Computed properties of ZrV2WN2 (I-4m2)

This crystal was derived from ZrV2WN2 (P4mm; itself made from TaMoN by substitution) by rearranging the Zr and W atoms into a pattern of space group I-4m2.

r2SCAN: meta-GGA DFT (our DFT code), gave the structure
HSE06: hybrid DFT (our DFT code), at the r2SCAN geometry
PET-MAD-S 1.6: machine-learned potential, relaxed for itself
HSE12s: hybrid DFT (our DFT code), at the r2SCAN geometry

Computing times, on virtual CPUs of a shared AMD EPYC server
Method | k-points | One run
r2SCAN (our DFT code) | 5×5×5 | 2.4 min on 1 CPU
r2SCAN (VASP) | 5×5×5 | not given
r2SCAN+SOC (our DFT code) | 5×5×5 | 2.9 min on 4 CPUs
HSE06 (our DFT code) | 5×5×5 | 83 s on 12 CPUs
HSE12s (our DFT code) | 5×5×5 | 1.7 min on 12 CPUs
PET-MAD-S 1.6 | n/a | under 1 s on 1 CPU
PBEsol+DMFT (w2dynamics) | 6×6×6 | not given
One run is the wall time to compute the 24-atom cell from scratch, at fixed geometry with those k-points, plus any analysis of its bands, orbitals and charges, which differs between methods. DMFT's k-points and times are for primitive cells, which can have fewer atoms, and one run covers its bands and all the iterations of its loop.

HSE06 tends to make a metal's bands too wide and its moments too large, so a GGA is often nearer to measurement. HSE12s tends to make a metal's bands too wide and its moments too large, so a GGA is often nearer to measurement. HSE12s is a refit of the screened hybrid HSE06, with more exact exchange of half the range. The density of states is a broadened average over interpolated bands, and can be 20% or more from the value at the Fermi level itself.

data_ZrV2WN2
_symmetry_space_group_name_H-M 'I-4m2'
_symmetry_Int_Tables_number 119
_cell_length_a 6.174
_cell_length_b 6.174
_cell_length_c 14.89
_cell_angle_alpha 90
_cell_angle_beta 90
_cell_angle_gamma 90
loop_
_atom_site_label
_atom_site_fract_x
_atom_site_fract_y
_atom_site_fract_z
N1 0 0.2646 0.0718
N2 0.2366 0 0.4316
V1 0 0.2594 0.2082
V2 0.2434 0 0.2906
Zr1 0.2522 0 0.0824
W1 0 0.244 0.4091

Property | Method and value
Formation energy (eV/atom) | r2SCAN gives −0.899, PET-MAD-S 1.6 gives −0.905
Volume per atom (Å³) | r2SCAN gives 11.82, PET-MAD-S 1.6 gives 11.85
Bulk modulus (GPa) | PET-MAD-S 1.6 gives 250
Density of states within 0.4 eV of E_F (states/eV per atom) | r2SCAN gives 0.47, HSE06 gives 0.36, HSE12s gives 0.37

It has no band gap in r2SCAN, and the states at the Fermi level are mainly V d. It has none in HSE06 or HSE12s either. Dynamical mean-field theory (PBEsol+DMFT in w2dynamics; U = 5.8 eV and J = 0.64 eV on V d; a static U of 6 eV on N p) describes the paramagnet at 600 K. Such results depend on U and J, and some true Mott insulators stay metals. The paramagnet is a Fermi liquid. It has a mass enhancement of 1.2 and no large unscreened d moment.

At 0 K, PET-MAD-S 1.6 finds no imaginary vibration at the zone centre. In r2SCAN another ordering, of space group P21/m, lies 2 meV/atom lower.